Relaxed structures: TiTaMo2

Biaxial strain was applied to TiTaMo2 in the (100) plane. Positive strain is tensile. Indices refer to the conventional cell of the ordered crystal (Imm2). The atoms and the rest of the lattice relaxed, so that the only stress is the imposed one.

TiTaMo2 (Imm2), +1% biaxial strain in the (100) plane, relaxed in PBEsol (VASP):
{"group": "Imm2", "cell": {"a": 3.131, "b": 4.483, "c": 9.182}, "sites": [["Mo", "2a", 0, 0, 0.4924], ["Mo", "2b", 0, 0.5, 0.758], ["Ta", "2b", 0, 0.5, 0.2421], ["Ti", "2a", 0, 0, 0.0075]]}

TiTaMo2 (Imm2), +2% biaxial strain in the (100) plane, relaxed in PBEsol (VASP):
{"group": "Imm2", "cell": {"a": 3.108, "b": 4.528, "c": 9.273}, "sites": [["Mo", "2a", 0, 0, 0.4924], ["Mo", "2b", 0, 0.5, 0.7581], ["Ta", "2b", 0, 0.5, 0.2419], ["Ti", "2a", 0, 0, 0.0077]]}

TiTaMo2 (Imm2), +3% biaxial strain in the (100) plane, relaxed in PBEsol (VASP):
{"group": "Imm2", "cell": {"a": 3.087, "b": 4.572, "c": 9.364}, "sites": [["Mo", "2a", 0, 0, 0.4923], ["Mo", "2b", 0, 0.5, 0.7582], ["Ta", "2b", 0, 0.5, 0.2416], ["Ti", "2a", 0, 0, 0.0079]]}

TiTaMo2 (Imm2), +3% biaxial strain in the (100) plane, other dimensions held, relaxed in PBEsol (VASP):
{"group": "Imm2", "cell": {"a": 3.157, "b": 4.572, "c": 9.364}, "sites": [["Mo", "2a", 0, 0, 0.492], ["Mo", "2b", 0, 0.5, 0.7591], ["Ta", "2b", 0, 0.5, 0.241], ["Ti", "2a", 0, 0, 0.0079]]}
